MgHg2Te3 (Cc)

The starting structure is a calculated one from the Open Quantum Materials Database.

The geometry is from r2SCAN (VASP, 450 eV cutoff) under symmetry constraints. Values from the hybrid HSE06 (VASP) and PBEsol (VASP) follow a separate relaxation.

Computing times, on virtual CPUs of a shared Intel Xeon server
Method | k-points | One run
r2SCAN (VASP) | 4×4×3 | 4.4 min on 2 CPUs
PBEsol (VASP) | 4×4×3 | 4.1 min on 1 CPU
revTPSS (VASP) | 4×4×3 | 6.6 min on 2 CPUs
TM (VASP) | 4×4×3 | 4.5 min on 2 CPUs
B3LYP (VASP) | 2×2×2 | 2.3 min on 16 CPUs
HSE06 (VASP) | 2×2×2 | 2.5 min on 16 CPUs
One run is the wall time to compute the 12-atom cell from scratch, at fixed geometry with those k-points, plus any analysis of its bands, orbitals and charges, which differs between methods. Semilocal runs correct the energies, forces and stresses of B3LYP (VASP) and HSE06 (VASP) for a coarse k-mesh, and a single run's time leaves them out.

Spin-orbit coupling is left out of the properties listed below, though the crystal holds Hg and Te. The HSE06 k-mesh is coarse, which can put its gap about 0.05 eV off.

The crystal is monoclinic (Cc). Its primitive cell in POSCAR format:
MgHg2Te3
1.0
4.0005 -6.9262 0.0003
4.0005 6.9262 0.0003
-2.6939 0 7.5594
Mg Te Hg
2 6 4
Direct
0.9171 0.0832 0.0013
0.0832 0.9171 0.5013
0.5443 0.7126 0.8759
0.7126 0.5443 0.3759
0.368 0.8725 0.3744
0.8725 0.368 0.8744
0.2003 0.04 0.8705
0.04 0.2003 0.3705
0.5815 0.4158 0.9992
0.4158 0.5815 0.4992
0.7486 0.2462 0.4977
0.2462 0.7486 0.9977

At 0 K, PBEsol finds no imaginary vibration at the zone centre.

Band gap (eV): r2SCAN gives 0.63, HSE06 gives 1.01, PBEsol gives 0.23
Formation energy (eV/atom): r2SCAN gives −0.470, HSE06 gives −0.521, PBEsol gives −0.358
Volume per atom (Å³): r2SCAN gives 34.91, HSE06 gives 34.81, PBEsol gives 34.17
Bulk modulus (GPa): r2SCAN gives 39, PBEsol gives 40
Harmonic-mean electron mass (m_e): r2SCAN gives 0.063, HSE06 gives 0.079
Harmonic-mean hole mass (m_e): r2SCAN gives 0.16, HSE06 gives 0.19

In r2SCAN the gap is direct; the valence edge is mainly Te p; the conduction edge is mainly Hg s and Te s.